Relaxed structures: Pt2GeSi

Films of Pt2GeSi with (010) faces were cut to different thicknesses. Each has the bulk's composition, and bare surfaces. Indices refer to the conventional cell of the ordered crystal (P21/m). The in-plane lattice was held at the bulk's, and all atoms relaxed.

The (010) surface of Pt2GeSi (P21/m), 3.6 Å film, relaxed in PBEsol (Quantum ESPRESSO):
8
Lattice="6.0311 -0.0009 0 -0.0308 5.6497 0 0 0 14.8225" pbc="T T F"
Ge 3.008 1.412 5.91
Si -0.023 4.237 6.257
Pt 1.541 0.002 7.416
Pt 1.526 2.827 7.407
Pt 4.475 2.822 7.416
Pt 4.459 5.647 7.406
Si -0.008 1.412 8.566
Ge 2.993 4.237 8.912
